Orthorhombic Ti3Mo from first principles

This crystal was modelled from Ti3V (Cmcm) by replacing V by Mo.

Method
PBEsol: plane-wave DFT, gave the structure
HSE06: hybrid DFT, relaxed for itself
PET-OMAD-S: machine-learned potential, relaxed for itself
r2SCAN: meta-GGA DFT, relaxed for itself

Computing times, on virtual CPUs of a shared Intel Xeon server
Method | k-points | One run
PBEsol | 8×8×9 | 98 s on 1 CPU
r2SCAN | 8×8×9 | 2.9 min on 1 CPU
HSE06 | 7×7×7 | 93 s on 6 CPUs
PET-OMAD-S | n/a | under 1 s on 1 CPU
One run is the wall time to compute the 8-atom cell from scratch, at fixed geometry with those k-points, plus any analysis of its bands, orbitals and charges, which differs between methods.

HSE06 tends to make a metal's bands too wide and its moments too large, so a GGA is often nearer to measurement. The density of states is a broadened average over interpolated bands, and can be 20% or more from the value at the Fermi level itself.

Structure
The crystal is orthorhombic, Cmcm (No. 63), with a = 6.517 Å, b = 8.996 Å, c = 4.342 Å. Its sites are Ti 4c (0, 0.111, 3/4), 8g (0.273, 0.126, 1/4); Mo 4c (0, 0.365, 1/4).

Stability
At 0 K, PBEsol finds no imaginary vibration in a supercell of 96 atoms, though r2SCAN finds an imaginary vibration in a supercell of 96 atoms, which may only come from too few k-points.

Properties
Property | Method and value
Formation energy (eV/atom) | PBEsol gives −0.040, HSE06 gives 0.012, PET-OMAD-S gives −0.026, r2SCAN gives −0.025
Volume per atom (Å³) | PBEsol gives 15.91, HSE06 gives 16.45, PET-OMAD-S gives 15.90, r2SCAN gives 16.44
Bulk modulus (GPa) | PBEsol gives 144, PET-OMAD-S gives 123
Density of states at E_F (states/eV per atom) | PBEsol gives 1.42, HSE06 gives 0.74, r2SCAN gives 1.32
Shear modulus (GPa) | PBEsol gives 34, PET-OMAD-S gives 25
Debye temperature from elasticity (K) | PBEsol gives 312, PET-OMAD-S gives 266
Highest phonon at Γ (cm⁻¹) | PBEsol gives 271, HSE06 gives 269, PET-OMAD-S gives 253

It has no band gap in PBEsol, and the states at the Fermi level are mainly Ti d. It has none in HSE06 either.